Relaxed structures: SiC

Biaxial strain was applied to SiC in the (001) plane. Positive strain is tensile. The atoms and the rest of the lattice relaxed, so that the only stress is the imposed one.

SiC (F-43m), +2% biaxial strain in the (001) plane, relaxed in PBE (GPAW):
{"group": "I-4m2", "cell": {"a": 3.164, "c": 4.326}, "sites": [["C", "2a", 0, 0, 0], ["Si", "2d", 0, 0.5, 0.75]]}

SiC (F-43m), +3% biaxial strain in the (001) plane, relaxed in PBE (GPAW):
{"group": "I-4m2", "cell": {"a": 3.195, "c": 4.295}, "sites": [["C", "2a", 0, 0, 0], ["Si", "2c", 0, 0.5, 0.25]]}

SiC (F-43m), +3% biaxial strain in the (001) plane, relaxed in SCAN (VASP):
{"group": "I-4m2", "cell": {"a": 3.17, "c": 4.268}, "sites": [["C", "2a", 0, 0, 0], ["Si", "2d", 0, 0.5, 0.75]]}

SiC (F-43m), +3% biaxial strain in the (001) plane, other dimensions held, relaxed in PBE (GPAW):
{"group": "I-4m2", "cell": {"a": 3.195, "c": 4.386}, "sites": [["C", "2a", 0, 0, 0], ["Si", "2c", 0, 0.5, 0.25]]}

SiC (F-43m), +3% biaxial strain in the (001) plane, other dimensions held, relaxed in PBEsol (Quantum ESPRESSO):
{"group": "I-4m2", "cell": {"a": 3.173, "c": 4.356}, "sites": [["C", "2a", 0, 0, 0], ["Si", "2d", 0, 0.5, 0.75]]}
